Relaxed structures: InGa2N3

In InGa2N3, one In atom in 6 (site 1 of 2) was replaced by Mg, Ge or Pb. All runs used one cell of 36 atoms, in which the atoms and the lattice relaxed.

InGa2N3 (P3m1), relaxed in LDA:
{"group": "P3m1", "cell": {"a": 3.26, "c": 16.088}, "sites": [["Ga", "1b", "1/3", "2/3", 0.1615], ["Ga", "1b", "1/3", "2/3", 0.8468], ["Ga", "1c", "2/3", "1/3", 0.0041], ["Ga", "1c", "2/3", "1/3", 0.3189], ["In", "1b", "1/3", "2/3", 0.4899], ["In", "1c", "2/3", "1/3", 0.6753], ["N", "1b", "1/3", "2/3", 0.0417], ["N", "1b", "1/3", "2/3", 0.3562], ["N", "1b", "1/3", "2/3", 0.7284], ["N", "1c", "2/3", "1/3", 0.199], ["N", "1c", "2/3", "1/3", 0.5438], ["N", "1c", "2/3", "1/3", 0.8842]]}

Mg substituting for In (site 1 of 2) in InGa2N3 (P3m1), 1 in 6, relaxed in LDA:
{"group": "P31m", "cell": {"a": 5.609, "c": 16.089}, "sites": [["Ga", "1a", 0, 0, 0.0041], ["Ga", "1a", 0, 0, 0.3191], ["Ga", "2b", "1/3", "2/3", 0.0033], ["Ga", "2b", "1/3", "2/3", 0.3194], ["Ga", "3c", 0, 0.6663, 0.1615], ["Ga", "3c", 0, 0.6685, 0.845], ["In", "2b", "1/3", "2/3", 0.6758], ["In", "3c", 0, 0.6711, 0.4907], ["Mg", "1a", 0, 0, 0.6743], ["N", "1a", 0, 0, 0.1992], ["N", "1a", 0, 0, 0.548], ["N", "1a", 0, 0, 0.8846], ["N", "2b", "1/3", "2/3", 0.1995], ["N", "2b", "1/3", "2/3", 0.5446], ["N", "2b", "1/3", "2/3", 0.8833], ["N", "3c", 0, 0.6662, 0.0416], ["N", "3c", 0, 0.6667, 0.357], ["N", "3c", 0, 0.6778, 0.7271]]}

Ge substituting for In (site 1 of 2) in InGa2N3 (P3m1), 1 in 6, relaxed in LDA:
{"group": "P31m", "cell": {"a": 5.6, "c": 16.053}, "sites": [["Ga", "1a", 0, 0, 0.6816], ["Ga", "1a", 0, 0, 0.9949], ["Ga", "2b", "1/3", "2/3", 0.6798], ["Ga", "2b", "1/3", "2/3", 0.997], ["Ga", "3c", 0, 0.3294, 0.1539], ["Ga", "3c", 0, 0.3344, 0.8384], ["Ge", "1a", 0, 0, 0.3186], ["In", "2b", "1/3", "2/3", 0.3279], ["In", "3c", 0, 0.3197, 0.5083], ["N", "1a", 0, 0, 0.1155], ["N", "1a", 0, 0, 0.4336], ["N", "1a", 0, 0, 0.8027], ["N", "2b", "1/3", "2/3", 0.1193], ["N", "2b", "1/3", "2/3", 0.4573], ["N", "2b", "1/3", "2/3", 0.8014], ["N", "3c", 0, 0.3063, 0.275], ["N", "3c", 0, 0.3317, 0.6435], ["N", "3c", 0, 0.3346, 0.9599]]}

Pb substituting for In (site 1 of 2) in InGa2N3 (P3m1), 1 in 6, spin-polarized, relaxed in LDA:
{"group": "P31m", "cell": {"a": 5.651, "c": 16.225}, "sites": [["Ga", "1a", 0, 0, 0.0054], ["Ga", "1a", 0, 0, 0.3184], ["Ga", "2b", "1/3", "2/3", 0.0061], ["Ga", "2b", "1/3", "2/3", 0.317], ["Ga", "3c", 0, 0.6655, 0.8503], ["Ga", "3c", 0, 0.6672, 0.1617], ["In", "2b", "1/3", "2/3", 0.6739], ["In", "3c", 0, 0.6617, 0.487], ["N", "1a", 0, 0, 0.1987], ["N", "1a", 0, 0, 0.5369], ["N", "1a", 0, 0, 0.8855], ["N", "2b", "1/3", "2/3", 0.1978], ["N", "2b", "1/3", "2/3", 0.5438], ["N", "2b", "1/3", "2/3", 0.8866], ["N", "3c", 0, 0.6594, 0.7318], ["N", "3c", 0, 0.6652, 0.3541], ["N", "3c", 0, 0.6672, 0.0422], ["Pb", "1a", 0, 0, 0.6738]]}
